Crystal record: NbW2ReSe8 (P3m1)

The starting structure is that of WSe2 (P6_3/mmc), with 1/4 of the W replaced by Re and 1/4 of the W replaced by Nb in one ordered arrangement.

Method
VASP relaxed the cell in PBE+D3(BJ), with PBE PAW potentials (Se, Nb_sv, W_sv, Re), a 450 eV cutoff, Gaussian smearing of 0.1 eV.

Computing times, on virtual CPUs of a shared server
Method | k-points | One run
PBE+D3(BJ) (VASP) | 10×10×1 | 4.6 min on 2 CPUs
One run is the wall time to compute the 12-atom cell from scratch, at fixed geometry with those k-points, plus any analysis of its bands, orbitals and charges, which differs between methods.

A machine-learned potential finds that this structure, once disturbed, distorts and gains at least 15 meV per atom. The density of states is a broadened average over interpolated bands, and can be 20% or more from the value at the Fermi level itself. The spins were started parallel, and another order may lie lower. The k-mesh alone can make changes of about 3% in the density of states, so its trend here is hardly resolved.

Structure
The crystal is trigonal (P3m1). Its primitive cell in POSCAR format:
NbW2ReSe8
1.0
1.6636 2.8814 0
1.6636 -2.8814 0
0 0 -25.0801
Se Nb W Re
8 1 2 1
Direct
0.6667 0.3333 0.4468
0 0 0.1925
0.6667 0.3333 0.31
0 0 0.0594
0.6667 0.3333 0.9395
0 0 0.6874
0.6667 0.3333 0.8064
0 0 0.5579
0 0 0.3783
0.6667 0.3333 0.1259
0 0 0.8728
0.6667 0.3333 0.6232

Properties
Property | PBE+D3(BJ)
Formation energy (eV/atom) | −0.513
Spin moment per atom (μB) | 0.04
Volume per atom (Å³) | 20.04
Density of states within 0.4 eV of E_F (states/eV per atom) | 0.38

It has no band gap in PBE+D3(BJ), and the states at the Fermi level are mainly Re d and Nb d.